Crystal record: La3Al5SnO14 (P321)

This crystal was derived from La3Ga5SnO14 (P321) by replacing Ga by Al.

Method
The geometry is from HSE06 (VASP, 520 eV cutoff) under symmetry constraints. Single-point runs followed with G0W0@r2SCAN (VASP). Values from r2SCAN (VASP) and the machine-learned potential MACE-MPA-0 follow a separate relaxation.

Computing times, on virtual CPUs of a shared AMD EPYC server
Method | k-points | One run
HSE06 (VASP) | 2×2×3 | 11 min on 16 CPUs
r2SCAN (VASP) | 3×3×4 | 3.2 min on 6 CPUs
SCAN (VASP) | 3×3×4 | 8 min on 2 CPUs
r2SCANh (VASP) | 2×2×2 | 4.7 min on 12 CPUs
G0W0@r2SCAN (VASP) | 2×2×3 | 17 min on 16 CPUs
evGW0@r2SCAN (VASP) | 2×2×2 | 15 min on 16 CPUs
G0W0+BSE (VASP) | 3×3×4 | 15 min on 16 CPUs
MACE-MPA-0 | n/a | under 1 s on 1 CPU
One run is the wall time to compute the 23-atom cell from scratch, at fixed geometry with those k-points, plus any analysis of its bands, orbitals and charges, which differs between methods. Semilocal runs correct the energies, forces and stresses of HSE06 (VASP) for a coarse k-mesh, and a single run's time leaves them out. The time of a method with +BSE in its name includes its semilocal bands and screening, but not the run whose gap it borrows.

The G0W0@r2SCAN gap is rough, as its basis and k-mesh aren't fully converged. The HSE06 k-mesh is coarse, which can put its gap about 0.05 eV off.

Structure
The crystal is trigonal, P321 (No. 150), with a = 8.168 Å, c = 5.048 Å. Its sites are O 2d (2/3, 1/3, 0.189), 6g (0.2298, 0.0922, 0.246), 6g (0.3109, 0.4614, 0.320); Al 2d (1/3, 2/3, 0.467), 3f (0, 0.7488, 1/2); Sn 1a (0, 0, 0); La 3e (0, 0.4267, 0). La has 8 O at 2.43 to 2.90 Å; Al has 4 O at 1.74 to 1.78 Å; Sn has 6 O at 2.05 Å.

Properties
Property | Method and value
Band gap (eV) | HSE06 gives 5.85, G0W0@r2SCAN gives 6.38, r2SCAN gives 4.75
Formation energy (eV/atom) | HSE06 gives −3.194, r2SCAN gives −3.357, MACE-MPA-0 gives −3.187
Volume per atom (Å³) | HSE06 gives 12.68, r2SCAN gives 12.73, MACE-MPA-0 gives 13.00
Bulk modulus (GPa) | MACE-MPA-0 gives 130
Harmonic-mean electron mass (m_e) | r2SCAN gives 0.549
Harmonic-mean hole mass (m_e) | r2SCAN gives 2.90

In HSE06 the gap is indirect. The self-consistent evGW0@r2SCAN in the program VASP gives a band gap of 6.68 eV. Excitons were added by the Bethe-Salpeter equation (G0W0+BSE, in VASP), on PBEsol bands moved rigidly to the gap of G0W0@r2SCAN. The equation's k-mesh and limited bands can put its refractive index 5% off, or 10% near the absorption edge. Too narrow a borrowed gap puts the excitons too low by as much, and an index too high. In G0W0+BSE, the mean refractive index at 589 nm is 1.86.

Stability
At 0 K, MACE-MPA-0 finds no imaginary vibration in a supercell of 46 atoms.